Computed properties of Li6Bi2SC4O16 (Fd-3)

This crystal was modelled from Na6Bi2SC4O16 (Fd-3) by replacing Na by Li.

r2SCAN: meta-GGA DFT (our DFT code), gave the structure
PBEsol: plane-wave DFT (our DFT code), relaxed for itself
MACE-MPA-0: machine-learned potential, relaxed for itself

Computing times, on virtual CPUs of a shared AMD EPYC server
Method | k-points | One run
r2SCAN (our DFT code) | 4×4×4 | 87 s on 2 CPUs
r2SCAN (VASP) | 4×4×4 | not given
PBEsol (our DFT code) | 4×4×4 | 56 s on 2 CPUs
TM (VASP) | 4×4×4 | not given
r2SCAN (our DFT code, second run) | 4×4×4 | 50 s on 2 CPUs
HSE06 (our DFT code) | 4×4×4 | 73 s on 16 CPUs
MACE-MPA-0 | n/a | 1.3 s on 1 CPU
One run is the wall time to compute the 58-atom cell from scratch, at fixed geometry with those k-points, plus any analysis of its bands, orbitals and charges, which differs between methods.

A machine-learned potential finds that this structure, once disturbed, distorts and gains at least 74 meV per atom. The formation energy's elemental references include diamond-cubic C and the S8 molecule.

Cubic, Fd-3 (No. 203, origin choice 1), with a = 13.680 Å
C 32e (0.1355, 0.1355, 0.3645)
O 96g (0.0691, 0.2976, 0.1349), 32e (0.0625, 0.0625, 0.5625)
Li 48f (0, 0, 0.2998)
S 8b (0, 0, 1/2)
Bi 16c (0.1250, 0.1250, 0.1250)

Li has 6 O at 2.07 to 2.36 Å; Bi has 6 O at 2.49 Å; C has 3 O at 1.29 Å.

At 0 K, PBEsol finds it unstable, with imaginary vibration at the zone centre (down to 123i cm⁻¹).

Method | Formation energy (eV/atom) | Volume per atom (Å³) | Highest TO phonon at Γ (cm⁻¹)
r2SCAN | −1.654 | 11.04 | n/a
PBEsol | −1.613 | 10.98 | 1416
MACE-MPA-0 | −1.725 | 11.37 | 1371

It has no band gap in r2SCAN. It has none in HSE06 either.